Relaxed structures: CaAuZn2

In CaAuZn2, a fraction x of the Au atoms was replaced by Cd. Every composition used one cell of 16 atoms with 4 of these sites, and the atoms and the lattice relaxed.

CaAuZn2 (P21/m), relaxed in PBEsol (VASP):
{"group": "P2_1/m", "cell": {"a": 4.492, "b": 6.812, "c": 5.441, "beta": 114.29}, "sites": [["Au", "2e", 0.2095, 0.25, 0.4195], ["Ca", "2e", 0.0851, 0.75, 0.1692], ["Zn", "4f", 0.3736, 0.5616, 0.7477]]}

Ca2CdAuZn4 (Pm), relaxed in PBEsol (VASP):
{"group": "Pm", "cell": {"a": 4.579, "b": 6.682, "c": 5.593, "beta": 113.99}, "sites": [["Au", "1b", 0.2047, 0.5, 0.4108], ["Ca", "1a", 0.092, 0, 0.1818], ["Ca", "1b", 0.9101, 0.5, 0.8215], ["Cd", "1a", 0.795, 0, 0.5888], ["Zn", "2c", 0.38, 0.192, 0.7601], ["Zn", "2c", 0.6191, 0.3128, 0.2385]]}

CaCdZn2 (P21/m), relaxed in PBEsol (VASP):
{"group": "P2_1/m", "cell": {"a": 4.658, "b": 6.6, "c": 5.773, "beta": 113.72}, "sites": [["Ca", "2e", 0.094, 0.25, 0.1873], ["Cd", "2e", 0.2044, 0.75, 0.408], ["Zn", "4f", 0.3859, 0.0601, 0.773]]}

CaCdZn2 (P21/m), relaxed in r2SCAN (VASP):
{"group": "P2_1/m", "cell": {"a": 4.699, "b": 6.681, "c": 5.822, "beta": 113.75}, "sites": [["Ca", "2e", 0.0945, 0.25, 0.1888], ["Cd", "2e", 0.2039, 0.75, 0.4077], ["Zn", "4f", 0.3877, 0.062, 0.7752]]}
